Relaxed structures: LaNi2Zn5

The outermost plane of Zn on both faces of a (010) film of LaNi2Zn5 was replaced by Mg, Cd or Hg. The film has 16 atoms in its cell. They relaxed, at the in-plane lattice that an earlier step gave it.

A (010) film of LaNi2Zn5, about 7 Å thick (on the ordered crystal's own axes), relaxed in PBEsol:
16
Lattice="9.1793 0 0 0 3.8388 0 0 0 19.2058" pbc="T T F"
Zn 1.439 1.919 6.606
Zn 7.74 1.919 6.606
Zn 0 0 7.692
Ni 2.399 0 7.766
Ni 6.781 0 7.766
La 4.59 1.919 7.778
Zn 1.442 1.919 9.179
Zn 7.737 1.919 9.179
Zn 3.148 0 10.027
Zn 6.032 0 10.027
La 0 0 11.428
Ni 2.191 1.919 11.439
Ni 6.988 1.919 11.439
Zn 4.59 1.919 11.514
Zn 3.151 0 12.6
Zn 6.029 0 12.6

A (010) film of LaNi2Zn5, about 7 Å thick (on the ordered crystal's own axes), relaxed in r2SCAN:
16
Lattice="9.1793 0 0 0 3.8388 0 0 0 19.2058" pbc="T T F"
Zn 1.431 1.919 6.59
Zn 7.748 1.919 6.59
Zn 0 0 7.632
La 4.59 1.919 7.71
Ni 2.389 0 7.755
Ni 6.79 0 7.755
Zn 1.447 1.919 9.182
Zn 7.733 1.919 9.182
Zn 3.143 0 10.024
Zn 6.036 0 10.024
La 0 0 11.496
Ni 2.201 1.919 11.451
Ni 6.979 1.919 11.451
Zn 4.59 1.919 11.574
Zn 3.159 0 12.616
Zn 6.021 0 12.616

A (010) film of LaNi2Zn5, about 7 Å thick (on the ordered crystal's own axes), with Mg for the outermost Zn, relaxed in PBEsol:
16
Lattice="9.1793 0 0 0 3.8388 0 0 0 18.9929" pbc="T T F"
Mg 1.606 1.919 6.166
Mg 7.573 1.919 6.166
Zn 0 0 7.629
Ni 2.414 0 7.716
Ni 6.765 0 7.716
La 4.59 1.919 7.883
Zn 1.431 1.919 8.968
Zn 7.749 1.919 8.968
Zn 3.159 0 10.025
Zn 6.02 0 10.025
La 0 0 11.11
Ni 2.175 1.919 11.277
Ni 7.004 1.919 11.277
Zn 4.59 1.919 11.364
Mg 2.984 0 12.827
Mg 6.196 0 12.827

A (010) film of LaNi2Zn5, about 7 Å thick (on the ordered crystal's own axes), with Mg for the outermost Zn, relaxed in r2SCAN:
16
Lattice="9.1793 0 0 0 3.8388 0 0 0 18.9929" pbc="T T F"
Mg 1.59 1.919 6.152
Mg 7.59 1.919 6.152
Zn 0 0 7.583
Ni 2.404 0 7.706
Ni 6.776 0 7.706
La 4.59 1.919 7.819
Zn 1.43 1.919 8.971
Zn 7.75 1.919 8.971
Zn 3.16 0 10.022
Zn 6.019 0 10.022
La 0 0 11.174
Ni 2.186 1.919 11.287
Ni 6.993 1.919 11.287
Zn 4.59 1.919 11.41
Mg 3 0 12.841
Mg 6.179 0 12.841

A (010) film of LaNi2Zn5, about 7 Å thick (on the ordered crystal's own axes), with Cd for the outermost Zn, relaxed in PBEsol:
16
Lattice="9.1793 0 0 0 3.8388 0 0 0 18.9929" pbc="T T F"
Cd 1.514 1.919 6.149
Cd 7.665 1.919 6.149
Zn 0 0 7.746
Ni 2.418 0 7.679
Ni 6.761 0 7.679
La 4.59 1.919 7.775
Zn 1.453 1.919 9.024
Zn 7.727 1.919 9.024
Zn 3.137 0 9.969
Zn 6.042 0 9.969
La 0 0 11.218
Zn 4.59 1.919 11.247
Ni 2.172 1.919 11.313
Ni 7.008 1.919 11.313
Cd 3.075 0 12.843
Cd 6.104 0 12.843

A (010) film of LaNi2Zn5, about 7 Å thick (on the ordered crystal's own axes), with Cd for the outermost Zn, relaxed in r2SCAN:
16
Lattice="9.1793 0 0 0 3.8388 0 0 0 18.9929" pbc="T T F"
Cd 1.521 1.919 6.102
Cd 7.659 1.919 6.102
Ni 2.402 0 7.66
Ni 6.778 0 7.66
La 4.59 1.919 7.701
Zn 0 0 7.755
Zn 1.456 1.919 9.034
Zn 7.724 1.919 9.034
Zn 3.134 0 9.958
Zn 6.045 0 9.958
Zn 4.59 1.919 11.238
La 0 0 11.292
Ni 2.188 1.919 11.333
Ni 6.991 1.919 11.333
Cd 3.069 0 12.891
Cd 6.11 0 12.891

A (010) film of LaNi2Zn5, about 7 Å thick (on the ordered crystal's own axes), with Hg for the outermost Zn, relaxed in PBEsol:
16
Lattice="9.1793 0 0 0 3.8388 0 0 0 18.9929" pbc="T T F"
Hg 1.524 1.919 6.111
Hg 7.655 1.919 6.111
Ni 2.403 0 7.652
Ni 6.777 0 7.652
La 4.59 1.919 7.719
Zn 0 0 7.874
Zn 1.461 1.919 9.057
Zn 7.718 1.919 9.057
Zn 3.128 0 9.936
Zn 6.051 0 9.936
Zn 4.59 1.919 11.119
La 0 0 11.274
Ni 2.187 1.919 11.341
Ni 6.992 1.919 11.341
Hg 3.066 0 12.882
Hg 6.114 0 12.882

A (010) film of LaNi2Zn5, about 7 Å thick (on the ordered crystal's own axes), with Hg for the outermost Zn, relaxed in r2SCAN:
16
Lattice="9.1793 0 0 0 3.8388 0 0 0 18.9929" pbc="T T F"
Hg 1.546 1.919 6.021
Hg 7.633 1.919 6.021
Ni 2.37 0 7.621
Ni 6.81 0 7.621
La 4.59 1.919 7.603
Zn 0 0 7.974
Zn 1.468 1.919 9.081
Zn 7.711 1.919 9.081
Zn 3.122 0 9.912
Zn 6.058 0 9.912
Zn 4.59 1.919 11.019
La 0 0 11.39
Ni 2.22 1.919 11.372
Ni 6.959 1.919 11.372
Hg 3.044 0 12.972
Hg 6.136 0 12.972
